Relaxed structures: GeSiO4

Superlattices of GeSiO4 and GeSnO4 were built with (010) interfaces. Each has n planes of Si and then n of Sn, and n was varied. Indices refer to the conventional cell of the ordered crystal (P21). On the tetragonal axes of the simpler crystal in which Si and Ge aren't told apart, (010) is of the type {100}. Each stands free: its atoms and lattice relaxed, so the two kinds of layer share one in-plane lattice. The two pure crystals are given unstrained, in the same structure.

Ge2SnSiO8 (P1), 1 + 1 superlattice, relaxed in PBEsol (GPAW):
12
Lattice="-0.0084 4.933 0.0007 0.0093 0.0008 5.0125 7.3816 0.0151 0.0135" pbc="T T T"
O 0.796 2.323 0.761
Ge 4.513 0.397 0.875
O 4.743 2.137 1.126
O 6.083 4.716 1.404
Sn 6.503 2.809 1.627
O 3.018 4.764 1.651
Ge 2.735 4.546 3.385
O 6.975 2.553 3.498
O 2.362 2.84 3.628
O 1.286 0.472 3.88
O 4.269 0.066 4.16
Si 1.013 2.071 4.166

Ge2SnSiO8 (P1), 2 + 2 superlattice, relaxed in PBEsol (GPAW):
24
Lattice="0.0128 -4.9708 0.0111 -7.3466 -0.0091 0.0125 0.0181 0.0225 -10.1768" pbc="T T T"
O -6.602 -2.526 -9.562
Ge -2.877 -4.465 -9.33
O -2.675 -2.709 -9.233
O -1.277 -0.093 -8.907
Sn -0.924 -2.015 -8.719
O -4.246 -0.066 -8.365
O -0.631 -2.345 -6.835
Ge -4.381 -0.408 -6.629
O -4.594 -2.152 -6.376
O -5.944 -4.762 -6.086
Sn -6.355 -2.851 -5.903
O -2.88 -4.831 -5.82
Ge -2.67 -4.675 -4.063
O -6.903 -2.63 -4.061
O -2.283 -2.994 -3.696
O -1.274 -0.6 -3.512
O -4.278 -0.12 -3.425
Si -0.916 -2.188 -3.284
O -0.511 -2.415 -1.7
Ge -4.697 -0.36 -1.719
O -5.102 -2.066 -1.552
O -6.135 -4.45 -1.232
Si -6.427 -2.849 -0.987
O -3.206 -4.919 -0.843
